Relaxed structures: NiTcBr6

One point defect at a time was put into NiTcBr6: Br vacancy; Br interstitial. The perfect cell has 24 atoms. Its lattice was held, and the atoms relaxed.

NiTcBr6 (P-31m), spin-polarized, relaxed in rev-vdW-DF2 (VASP):
{"group": "P-31m", "cell": {"a": 6.414, "c": 5.961}, "sites": [["Br", "6k", 0, 0.315, 0.7498], ["Ni", "1a", 0, 0, 0], ["Tc", "1b", 0, 0, 0.5]]}

NiTcBr6 (P-31m), spin-polarized, relaxed in r2SCAN+rVV10 (VASP):
{"group": "P-31m", "cell": {"a": 6.46, "c": 6.03}, "sites": [["Br", "6k", 0, 0.3118, 0.7476], ["Ni", "1a", 0, 0, 0], ["Tc", "1b", 0, 0, 0.5]]}

A neutral Br interstitial in NiTcBr6 (P-31m), 24-atom cell, spin-polarized, relaxed in rev-vdW-DF2 (VASP):
25
Lattice="6.4441 0 -5.9294 -3.1775 -5.5551 -5.9773 -3.1775 5.5551 -5.9773" pbc="T T T"
Tc 0.069 0.205 -14.904
Br -2.212 0.419 -13.98
Br 1.13 -1.587 -13.458
Br 1.081 1.921 -13.421
Br -1.871 -1.115 -11.932
Ni 0.331 0.157 -11.921
Br 2.363 -3.658 -10.592
Br 2.222 -0.082 -10.409
Br -4.34 0.181 -10.382
Br -0.791 1.714 -10.386
Br 2.335 3.907 -10.403
Br -0.729 -2.186 -9.88
Tc 0.22 -0.107 -8.94
Br -2.152 -3.761 -7.46
Br -1.852 0.024 -7.479
Br 1.206 1.661 -7.518
Br -2.09 3.834 -7.459
Br 4.484 0.032 -7.442
Br 1.231 -1.725 -7.275
Ni -3.109 -5.522 -6.006
Ni 0.092 0.043 -5.932
Br -0.933 -1.72 -4.464
Br 2.085 -0.015 -4.463
Br -0.928 1.796 -4.479
Tc 0.065 0.029 -2.98

A neutral Br interstitial in NiTcBr6 (P-31m), 24-atom cell, spin-polarized, relaxed in r2SCAN+rVV10 (VASP):
25
Lattice="6.4904 0 -5.9976 -3.2001 -5.5948 -6.046 -3.2001 5.5948 -6.046" pbc="T T T"
Tc 0.064 0.174 -15.122
Br -2.197 0.343 -14.117
Br 1.151 -1.563 -13.626
Br 1.075 1.919 -13.614
Br -1.846 -1.1 -12.069
Ni 0.424 0.21 -12.058
Br 2.353 -3.72 -10.696
Br 2.218 -0.087 -10.49
Br -4.381 0.171 -10.518
Br -0.76 1.719 -10.492
Br 2.371 3.925 -10.546
Br -0.787 -2.135 -10.018
Tc 0.19 -0.097 -8.997
Br -2.174 -3.808 -7.557
Br 1.2 1.67 -7.588
Br -2.108 3.88 -7.566
Br -1.865 0.046 -7.541
Br 4.532 0.031 -7.547
Br 1.195 -1.743 -7.376
Ni -3.136 -5.562 -6.085
Ni 0.09 0.038 -5.99
Br -0.934 -1.718 -4.495
Br 2.079 -0.011 -4.503
Br -0.92 1.796 -4.509
Tc 0.064 0.028 -3.015
